Computed properties of Mg2Rh2Al (P4/mbm)

The starting structure is a calculated one from the Alexandria database (agm002992117).

r2SCAN: meta-GGA DFT (our DFT code), gave the structure
PBEsol: plane-wave DFT (our DFT code), relaxed for itself
SevenNet-l3i5: machine-learned potential, relaxed for itself

Computing times, on virtual CPUs of a shared AMD EPYC server
Method | k-points | One run
r2SCAN (our DFT code) | 5×5×7 | 43 s on 1 CPU
r2SCAN (VASP) | 5×5×7 | not given
PBEsol (our DFT code) | 5×5×7 | 20 s on 1 CPU
rMS-RPBEl (VASP) | 5×5×7 | not given
r2SCAN+rVV10 (VASP) | 5×5×7 | not given
HSE06 (our DFT code) | 5×5×7 | 70 s on 4 CPUs
SevenNet-l3i5 | n/a | under 1 s on 1 CPU
One run is the wall time to compute the 10-atom cell from scratch, at fixed geometry with those k-points, plus any analysis of its bands, orbitals and charges, which differs between methods.

The density of states is a broadened average over interpolated bands, and can be 20% or more from the value at the Fermi level itself.

Tetragonal, P4/mbm (No. 127), with a = 6.299 Å, c = 4.126 Å
Mg 4g (0.336, 0.164, 0)
Al 2b (0, 0, 1/2)
Rh 4h (0.144, 0.356, 1/2)

Property | r2SCAN | PBEsol | SevenNet-l3i5
Formation energy (eV/atom) | −0.650 | −0.574 | −0.630
Volume per atom (Å³) | 16.37 | 16.26 | 16.82
Bulk modulus (GPa) | n/a | 114 | 117
Density of states at E_F (states/eV per atom) | 0.25 | 0.27 | n/a
Shear modulus (GPa) | n/a | 52 | 35
Debye temperature from elasticity (K) | n/a | 396 | 329
Highest phonon at Γ (cm⁻¹) | n/a | 379 | 338

It has no band gap in r2SCAN. It has none in HSE06 either.

At 0 K, PBEsol finds no imaginary vibration at the zone centre.